Relaxed structures: NbSe2

In NbSe2, every Nb atom was replaced by V or Ta. Each began in the structure of NbSe2, and the atoms and the lattice relaxed within its symmetry.

NbSe2 (R3m), relaxed in PBE+D3(BJ) (VASP):
{"group": "R3m", "cell": {"a": 3.422, "c": 18.617}, "sites": [["Nb", "3a", 0, 0, 0.6676], ["Se", "3a", 0, 0, 0.2437], ["Se", "3a", 0, 0, 0.4243]]}

NbSe2 (R3m), relaxed in r2SCAN+rVV10 (VASP):
{"group": "R3m", "cell": {"a": 3.476, "c": 19.297}, "sites": [["Nb", "3a", 0, 0, 0.6676], ["Se", "3a", 0, 0, 0.2475], ["Se", "3a", 0, 0, 0.4206]]}

VSe2 (R3m), spin-polarized, relaxed in PBE+D3(BJ) (VASP):
{"group": "R3m", "cell": {"a": 3.297, "c": 18.16}, "sites": [["Se", "3a", 0, 0, 0.5786], ["Se", "3a", 0, 0, 0.7534], ["V", "3a", 0, 0, 0.3323]]}

TaSe2 (R3m), relaxed in r2SCAN+rVV10 (VASP):
{"group": "R3m", "cell": {"a": 3.457, "c": 19.416}, "sites": [["Se", "3a", 0, 0, 0.5803], ["Se", "3a", 0, 0, 0.7516], ["Ta", "3a", 0, 0, 0.3325]]}

VSe2 (R3m), held on the lattice of NbSe2, spin-polarized, relaxed in PBE+D3(BJ) (VASP):
{"group": "R3m", "cell": {"a": 3.422, "c": 18.618}, "sites": [["Se", "3a", 0, 0, 0.5819], ["Se", "3a", 0, 0, 0.7501], ["V", "3a", 0, 0, 0.3324]]}
